Relaxed structures: In4Ga3As7

In In4Ga3As7, every As atom was replaced by N, P or Sb. Each began in the structure of In4Ga3As7, and the atoms and the lattice relaxed within its symmetry.

In4Ga3As7 (R3m), relaxed in r2SCAN:
{"group": "R3m", "cell": {"a": 4.187, "c": 72.018}, "sites": [["As", "3a", 0, 0, 0.1445], ["As", "3a", 0, 0, 0.2888], ["As", "3a", 0, 0, 0.428], ["As", "3a", 0, 0, 0.5724], ["As", "3a", 0, 0, 0.7113], ["As", "3a", 0, 0, 0.8556], ["As", "3a", 0, 0, 0], ["Ga", "3a", 0, 0, 0.0341], ["Ga", "3a", 0, 0, 0.1785], ["Ga", "3a", 0, 0, 0.3228], ["In", "3a", 0, 0, 0.4646], ["In", "3a", 0, 0, 0.6089], ["In", "3a", 0, 0, 0.748], ["In", "3a", 0, 0, 0.8924]]}

In4Ga3N7 (R3m), relaxed in r2SCAN:
{"group": "R3m", "cell": {"a": 3.38, "c": 58.448}, "sites": [["Ga", "3a", 0, 0, 0.0332], ["Ga", "3a", 0, 0, 0.1782], ["Ga", "3a", 0, 0, 0.3231], ["In", "3a", 0, 0, 0.4647], ["In", "3a", 0, 0, 0.6097], ["In", "3a", 0, 0, 0.7472], ["In", "3a", 0, 0, 0.8922], ["N", "3a", 0, 0, 0.1453], ["N", "3a", 0, 0, 0.2903], ["N", "3a", 0, 0, 0.428], ["N", "3a", 0, 0, 0.573], ["N", "3a", 0, 0, 0.71], ["N", "3a", 0, 0, 0.855], ["N", "3a", 0, 0, 0]]}

In4Ga3N7 (R3m), relaxed in PBEsol:
{"group": "R3m", "cell": {"a": 3.375, "c": 58.351}, "sites": [["Ga", "3a", 0, 0, 0.0333], ["Ga", "3a", 0, 0, 0.1783], ["Ga", "3a", 0, 0, 0.3232], ["In", "3a", 0, 0, 0.4647], ["In", "3a", 0, 0, 0.6096], ["In", "3a", 0, 0, 0.7472], ["In", "3a", 0, 0, 0.8922], ["N", "3a", 0, 0, 0.1453], ["N", "3a", 0, 0, 0.2902], ["N", "3a", 0, 0, 0.428], ["N", "3a", 0, 0, 0.573], ["N", "3a", 0, 0, 0.7101], ["N", "3a", 0, 0, 0.855], ["N", "3a", 0, 0, 0]]}

In4Ga3P7 (R3m), relaxed in r2SCAN:
{"group": "R3m", "cell": {"a": 4.037, "c": 69.553}, "sites": [["Ga", "3a", 0, 0, 0.6771], ["Ga", "3a", 0, 0, 0.8215], ["Ga", "3a", 0, 0, 0.966], ["In", "3a", 0, 0, 0.1077], ["In", "3a", 0, 0, 0.2521], ["In", "3a", 0, 0, 0.391], ["In", "3a", 0, 0, 0.5354], ["P", "3a", 0, 0, 0], ["P", "3a", 0, 0, 0.1444], ["P", "3a", 0, 0, 0.2889], ["P", "3a", 0, 0, 0.4275], ["P", "3a", 0, 0, 0.572], ["P", "3a", 0, 0, 0.7109], ["P", "3a", 0, 0, 0.8554]]}

In4Ga3P7 (R3m), relaxed in PBEsol:
{"group": "R3m", "cell": {"a": 4.022, "c": 69.261}, "sites": [["Ga", "3a", 0, 0, 0.677], ["Ga", "3a", 0, 0, 0.8215], ["Ga", "3a", 0, 0, 0.9659], ["In", "3a", 0, 0, 0.1077], ["In", "3a", 0, 0, 0.2521], ["In", "3a", 0, 0, 0.391], ["In", "3a", 0, 0, 0.5355], ["P", "3a", 0, 0, 0], ["P", "3a", 0, 0, 0.1444], ["P", "3a", 0, 0, 0.2889], ["P", "3a", 0, 0, 0.4275], ["P", "3a", 0, 0, 0.572], ["P", "3a", 0, 0, 0.711], ["P", "3a", 0, 0, 0.8554]]}

In4Ga3Sb7 (R3m), relaxed in r2SCAN:
{"group": "R3m", "cell": {"a": 4.51, "c": 77.486}, "sites": [["Ga", "3a", 0, 0, 0.6772], ["Ga", "3a", 0, 0, 0.8214], ["Ga", "3a", 0, 0, 0.9656], ["In", "3a", 0, 0, 0.1076], ["In", "3a", 0, 0, 0.2518], ["In", "3a", 0, 0, 0.3913], ["In", "3a", 0, 0, 0.5355], ["Sb", "3a", 0, 0, 0], ["Sb", "3a", 0, 0, 0.1442], ["Sb", "3a", 0, 0, 0.2884], ["Sb", "3a", 0, 0, 0.4278], ["Sb", "3a", 0, 0, 0.572], ["Sb", "3a", 0, 0, 0.7115], ["Sb", "3a", 0, 0, 0.8557]]}

In4Ga3Sb7 (R3m), relaxed in PBEsol:
{"group": "R3m", "cell": {"a": 4.491, "c": 77.014}, "sites": [["Ga", "3a", 0, 0, 0.677], ["Ga", "3a", 0, 0, 0.8213], ["Ga", "3a", 0, 0, 0.9656], ["In", "3a", 0, 0, 0.1076], ["In", "3a", 0, 0, 0.2519], ["In", "3a", 0, 0, 0.3912], ["In", "3a", 0, 0, 0.5356], ["Sb", "3a", 0, 0, 0.0001], ["Sb", "3a", 0, 0, 0.1442], ["Sb", "3a", 0, 0, 0.2885], ["Sb", "3a", 0, 0, 0.4277], ["Sb", "3a", 0, 0, 0.572], ["Sb", "3a", 0, 0, 0.7114], ["Sb", "3a", 0, 0, 0.8557]]}

In4Ga3P7 (R3m), held on the lattice of In4Ga3As7, relaxed in r2SCAN:
{"group": "R3m", "cell": {"a": 4.187, "c": 72.019}, "sites": [["Ga", "3a", 0, 0, 0.6774], ["Ga", "3a", 0, 0, 0.8217], ["Ga", "3a", 0, 0, 0.9661], ["In", "3a", 0, 0, 0.1075], ["In", "3a", 0, 0, 0.2518], ["In", "3a", 0, 0, 0.3909], ["In", "3a", 0, 0, 0.5353], ["P", "3a", 0, 0, 0], ["P", "3a", 0, 0, 0.1443], ["P", "3a", 0, 0, 0.2887], ["P", "3a", 0, 0, 0.4276], ["P", "3a", 0, 0, 0.572], ["P", "3a", 0, 0, 0.7112], ["P", "3a", 0, 0, 0.8555]]}

In4Ga3P7 (R3m), held on the lattice of In4Ga3As7, relaxed in PBEsol:
{"group": "R3m", "cell": {"a": 4.176, "c": 71.81}, "sites": [["Ga", "3a", 0, 0, 0.6774], ["Ga", "3a", 0, 0, 0.8217], ["Ga", "3a", 0, 0, 0.966], ["In", "3a", 0, 0, 0.1075], ["In", "3a", 0, 0, 0.2518], ["In", "3a", 0, 0, 0.391], ["In", "3a", 0, 0, 0.5353], ["P", "3a", 0, 0, 0], ["P", "3a", 0, 0, 0.1443], ["P", "3a", 0, 0, 0.2886], ["P", "3a", 0, 0, 0.4276], ["P", "3a", 0, 0, 0.572], ["P", "3a", 0, 0, 0.7113], ["P", "3a", 0, 0, 0.8556]]}
